Relaxed structures: Cd3HgSe4

In Cd3HgSe4, every Hg atom was replaced by Zn or Pb. Each began in the structure of Cd3HgSe4, and the atoms and the lattice relaxed within its symmetry.

Cd3HgSe4 (R3m), relaxed in optB88-vdW (VASP):
{"group": "R3m", "cell": {"a": 4.387, "c": 42.888}, "sites": [["Cd", "3a", 0, 0, 0.2503], ["Cd", "3a", 0, 0, 0.7494], ["Cd", "3a", 0, 0, 0.9999], ["Hg", "3a", 0, 0, 0.5002], ["Se", "3a", 0, 0, 0.0624], ["Se", "3a", 0, 0, 0.3128], ["Se", "3a", 0, 0, 0.5633], ["Se", "3a", 0, 0, 0.8118]]}

Cd3HgSe4 (R3m), relaxed in mBEEF (VASP):
{"group": "R3m", "cell": {"a": 4.368, "c": 42.679}, "sites": [["Cd", "3a", 0, 0, 0.2499], ["Cd", "3a", 0, 0, 0.7499], ["Cd", "3a", 0, 0, 0.9999], ["Hg", "3a", 0, 0, 0.5001], ["Se", "3a", 0, 0, 0.0625], ["Se", "3a", 0, 0, 0.3125], ["Se", "3a", 0, 0, 0.5627], ["Se", "3a", 0, 0, 0.8125]]}

Cd3ZnSe4 (R3m), relaxed in optB88-vdW (VASP):
{"group": "R3m", "cell": {"a": 4.282, "c": 42.238}, "sites": [["Cd", "3a", 0, 0, 0.2468], ["Cd", "3a", 0, 0, 0.7523], ["Cd", "3a", 0, 0, 0.9996], ["Se", "3a", 0, 0, 0.1835], ["Se", "3a", 0, 0, 0.4417], ["Se", "3a", 0, 0, 0.6892], ["Se", "3a", 0, 0, 0.9365], ["Zn", "3a", 0, 0, 0.5003]]}

Cd3ZnSe4 (R3m), relaxed in mBEEF (VASP):
{"group": "R3m", "cell": {"a": 4.267, "c": 42.204}, "sites": [["Cd", "3a", 0, 0, 0.2469], ["Cd", "3a", 0, 0, 0.7522], ["Cd", "3a", 0, 0, 0.9995], ["Se", "3a", 0, 0, 0.1838], ["Se", "3a", 0, 0, 0.4417], ["Se", "3a", 0, 0, 0.6891], ["Se", "3a", 0, 0, 0.9365], ["Zn", "3a", 0, 0, 0.5002]]}

Cd3ZnSe4 (R3m), relaxed in LDA (CP2K):
{"group": "R3m", "cell": {"a": 4.182, "c": 41.277}, "sites": [["Cd", "3a", 0, 0, 0.0005], ["Cd", "3a", 0, 0, 0.2477], ["Cd", "3a", 0, 0, 0.7533], ["Se", "3a", 0, 0, 0.0635], ["Se", "3a", 0, 0, 0.3108], ["Se", "3a", 0, 0, 0.5581], ["Se", "3a", 0, 0, 0.8166], ["Zn", "3a", 0, 0, 0.4995]]}

Cd3PbSe4 (R3m), unstable to distortion according to a learned potential, relaxed in HSE06 (our DFT code):
{"group": "R3m", "cell": {"a": 4.375, "c": 45.468}, "sites": [["Cd", "3a", 0, 0, 0.0001], ["Cd", "3a", 0, 0, 0.2562], ["Cd", "3a", 0, 0, 0.744], ["Pb", "3a", 0, 0, 0.501], ["Se", "3a", 0, 0, 0.0595], ["Se", "3a", 0, 0, 0.3154], ["Se", "3a", 0, 0, 0.5703], ["Se", "3a", 0, 0, 0.8035]]}

Cd3PbSe4 (R3m), unstable to distortion according to a learned potential, relaxed in optB88-vdW (VASP):
{"group": "R3m", "cell": {"a": 4.396, "c": 45.622}, "sites": [["Cd", "3a", 0, 0, 0.0001], ["Cd", "3a", 0, 0, 0.256], ["Cd", "3a", 0, 0, 0.7443], ["Pb", "3a", 0, 0, 0.5015], ["Se", "3a", 0, 0, 0.0595], ["Se", "3a", 0, 0, 0.3152], ["Se", "3a", 0, 0, 0.5697], ["Se", "3a", 0, 0, 0.8037]]}

Cd3PbSe4 (R3m), unstable to distortion according to a learned potential, relaxed in mBEEF (VASP):
{"group": "R3m", "cell": {"a": 4.395, "c": 45.453}, "sites": [["Cd", "3a", 0, 0, 0], ["Cd", "3a", 0, 0, 0.2557], ["Cd", "3a", 0, 0, 0.7442], ["Pb", "3a", 0, 0, 0.4989], ["Se", "3a", 0, 0, 0.196], ["Se", "3a", 0, 0, 0.4301], ["Se", "3a", 0, 0, 0.6848], ["Se", "3a", 0, 0, 0.9403]]}

Cd3PbSe4 (R3m), held on the lattice of Cd3HgSe4, relaxed in HSE06 (our DFT code):
{"group": "R3m", "cell": {"a": 4.352, "c": 42.596}, "sites": [["Cd", "3a", 0, 0, 0.001], ["Cd", "3a", 0, 0, 0.2573], ["Cd", "3a", 0, 0, 0.7448], ["Pb", "3a", 0, 0, 0.4987], ["Se", "3a", 0, 0, 0.196], ["Se", "3a", 0, 0, 0.4287], ["Se", "3a", 0, 0, 0.6837], ["Se", "3a", 0, 0, 0.9397]]}

Cd3PbSe4 (R3m), held on the lattice of Cd3HgSe4, relaxed in PBEsol (our DFT code):
{"group": "R3m", "cell": {"a": 4.313, "c": 42.166}, "sites": [["Cd", "3a", 0, 0, 0.0011], ["Cd", "3a", 0, 0, 0.2575], ["Cd", "3a", 0, 0, 0.7449], ["Pb", "3a", 0, 0, 0.4984], ["Se", "3a", 0, 0, 0.1962], ["Se", "3a", 0, 0, 0.4286], ["Se", "3a", 0, 0, 0.6836], ["Se", "3a", 0, 0, 0.9397]]}

Cd3PbSe4 (R3m), held on the lattice of Cd3HgSe4, relaxed in r2SCAN (our DFT code):
{"group": "R3m", "cell": {"a": 4.349, "c": 42.529}, "sites": [["Cd", "3a", 0, 0, 0.0011], ["Cd", "3a", 0, 0, 0.2576], ["Cd", "3a", 0, 0, 0.7448], ["Pb", "3a", 0, 0, 0.4986], ["Se", "3a", 0, 0, 0.1962], ["Se", "3a", 0, 0, 0.4285], ["Se", "3a", 0, 0, 0.6835], ["Se", "3a", 0, 0, 0.9397]]}

Cd3PbSe4 (R3m), held on the lattice of Cd3HgSe4, relaxed in optB88-vdW (VASP):
{"group": "R3m", "cell": {"a": 4.387, "c": 42.888}, "sites": [["Cd", "3a", 0, 0, 0.255], ["Cd", "3a", 0, 0, 0.7427], ["Cd", "3a", 0, 0, 0.9989], ["Pb", "3a", 0, 0, 0.5016], ["Se", "3a", 0, 0, 0.0604], ["Se", "3a", 0, 0, 0.3162], ["Se", "3a", 0, 0, 0.571], ["Se", "3a", 0, 0, 0.8041]]}

Cd3PbSe4 (R3m), held on the lattice of Cd3HgSe4, relaxed in mBEEF (VASP):
{"group": "R3m", "cell": {"a": 4.368, "c": 42.68}, "sites": [["Cd", "3a", 0, 0, 0.2548], ["Cd", "3a", 0, 0, 0.7431], ["Cd", "3a", 0, 0, 0.999], ["Pb", "3a", 0, 0, 0.5012], ["Se", "3a", 0, 0, 0.0605], ["Se", "3a", 0, 0, 0.316], ["Se", "3a", 0, 0, 0.5708], ["Se", "3a", 0, 0, 0.8045]]}

Cd3PbSe4 (R3m), held on the lattice of Cd3HgSe4, relaxed in LDA (CP2K):
{"group": "R3m", "cell": {"a": 4.282, "c": 41.856}, "sites": [["Cd", "3a", 0, 0, 0.0011], ["Cd", "3a", 0, 0, 0.2569], ["Cd", "3a", 0, 0, 0.7452], ["Pb", "3a", 0, 0, 0.4985], ["Se", "3a", 0, 0, 0.1955], ["Se", "3a", 0, 0, 0.4293], ["Se", "3a", 0, 0, 0.6839], ["Se", "3a", 0, 0, 0.9396]]}
